Relaxed structures: Ca3N2

In Ca3N2, every Ca atom was replaced by Mg, Sr or Ba. Each began in the structure of Ca3N2, and the atoms and the lattice relaxed within its symmetry.

Ca3N2 (P-3m1), relaxed in r2SCAN (our DFT code):
{"group": "P-3m1", "cell": {"a": 3.881, "c": 6.565}, "sites": [["Ca", "1a", 0, 0, 0], ["Ca", "2d", "1/3", "2/3", 0.3394], ["N", "2d", "1/3", "2/3", 0.7627]]}

Ca3N2 (P-3m1), relaxed in SOGGA (VASP):
{"group": "P-3m1", "cell": {"a": 3.842, "c": 6.584}, "sites": [["Ca", "1a", 0, 0, 0], ["Ca", "2d", "1/3", "2/3", 0.3389], ["N", "2d", "1/3", "2/3", 0.7658]]}

Ca3N2 (P-3m1), relaxed in r2SCAN+D3(BJ)-ATM (our DFT code):
{"group": "P-3m1", "cell": {"a": 3.875, "c": 6.483}, "sites": [["Ca", "1a", 0, 0, 0], ["Ca", "2d", "1/3", "2/3", 0.34], ["N", "2d", "1/3", "2/3", 0.7624]]}

Mg3N2 (P-3m1), relaxed in r2SCAN (our DFT code):
{"group": "P-3m1", "cell": {"a": 3.415, "c": 5.659}, "sites": [["Mg", "1a", 0, 0, 0], ["Mg", "2d", "1/3", "2/3", 0.3425], ["N", "2d", "1/3", "2/3", 0.7554]]}

Mg3N2 (P-3m1), relaxed in PBEsol (our DFT code):
{"group": "P-3m1", "cell": {"a": 3.421, "c": 5.674}, "sites": [["Mg", "1a", 0, 0, 0], ["Mg", "2d", "1/3", "2/3", 0.342], ["N", "2d", "1/3", "2/3", 0.7566]]}

Mg3N2 (P-3m1), relaxed in SOGGA (VASP):
{"group": "P-3m1", "cell": {"a": 3.421, "c": 5.656}, "sites": [["Mg", "1a", 0, 0, 0], ["Mg", "2d", "1/3", "2/3", 0.3418], ["N", "2d", "1/3", "2/3", 0.7573]]}

Mg3N2 (P-3m1), relaxed in r2SCAN+D3(BJ)-ATM (our DFT code):
{"group": "P-3m1", "cell": {"a": 3.406, "c": 5.624}, "sites": [["Mg", "1a", 0, 0, 0], ["Mg", "2d", "1/3", "2/3", 0.3427], ["N", "2d", "1/3", "2/3", 0.7557]]}

Sr3N2 (P-3m1), relaxed in r2SCAN (our DFT code):
{"group": "P-3m1", "cell": {"a": 3.889, "c": 9.653}, "sites": [["N", "2d", "1/3", "2/3", 0.8242], ["Sr", "1a", 0, 0, 0], ["Sr", "2d", "1/3", "2/3", 0.2871]]}

Sr3N2 (P-3m1), relaxed in PBEsol (our DFT code):
{"group": "P-3m1", "cell": {"a": 3.825, "c": 9.595}, "sites": [["N", "2d", "1/3", "2/3", 0.8242], ["Sr", "1a", 0, 0, 0], ["Sr", "2d", "1/3", "2/3", 0.2901]]}

Sr3N2 (P-3m1), relaxed in SOGGA (VASP):
{"group": "P-3m1", "cell": {"a": 3.824, "c": 9.572}, "sites": [["N", "2d", "1/3", "2/3", 0.824], ["Sr", "1a", 0, 0, 0], ["Sr", "2d", "1/3", "2/3", 0.2914]]}

Sr3N2 (P-3m1), relaxed in HSE06 (our DFT code):
{"group": "P-3m1", "cell": {"a": 3.928, "c": 9.153}, "sites": [["N", "2d", "1/3", "2/3", 0.8138], ["Sr", "1a", 0, 0, 0], ["Sr", "2d", "1/3", "2/3", 0.2954]]}

Ba3N2 (P-3m1), relaxed in r2SCAN (our DFT code):
{"group": "P-3m1", "cell": {"a": 3.989, "c": 11.109}, "sites": [["Ba", "1a", 0, 0, 0], ["Ba", "2d", "1/3", "2/3", 0.278], ["N", "2d", "1/3", "2/3", 0.8329]]}

Ba3N2 (P-3m1), relaxed in PBEsol (our DFT code):
{"group": "P-3m1", "cell": {"a": 3.927, "c": 10.728}, "sites": [["Ba", "1a", 0, 0, 0], ["Ba", "2d", "1/3", "2/3", 0.2868], ["N", "2d", "1/3", "2/3", 0.8287]]}

Ba3N2 (P-3m1), relaxed in SOGGA (VASP):
{"group": "P-3m1", "cell": {"a": 3.908, "c": 10.657}, "sites": [["Ba", "1a", 0, 0, 0], ["Ba", "2d", "1/3", "2/3", 0.2884], ["N", "2d", "1/3", "2/3", 0.8281]]}

Ba3N2 (P-3m1), relaxed in r2SCAN+D3(BJ)-ATM (our DFT code):
{"group": "P-3m1", "cell": {"a": 3.967, "c": 10.662}, "sites": [["Ba", "1a", 0, 0, 0], ["Ba", "2d", "1/3", "2/3", 0.29], ["N", "2d", "1/3", "2/3", 0.8258]]}

Ba3N2 (P-3m1), relaxed in HSE06 (our DFT code):
{"group": "P-3m1", "cell": {"a": 3.989, "c": 11.197}, "sites": [["Ba", "1a", 0, 0, 0], ["Ba", "2d", "1/3", "2/3", 0.2738], ["N", "2d", "1/3", "2/3", 0.8329]]}
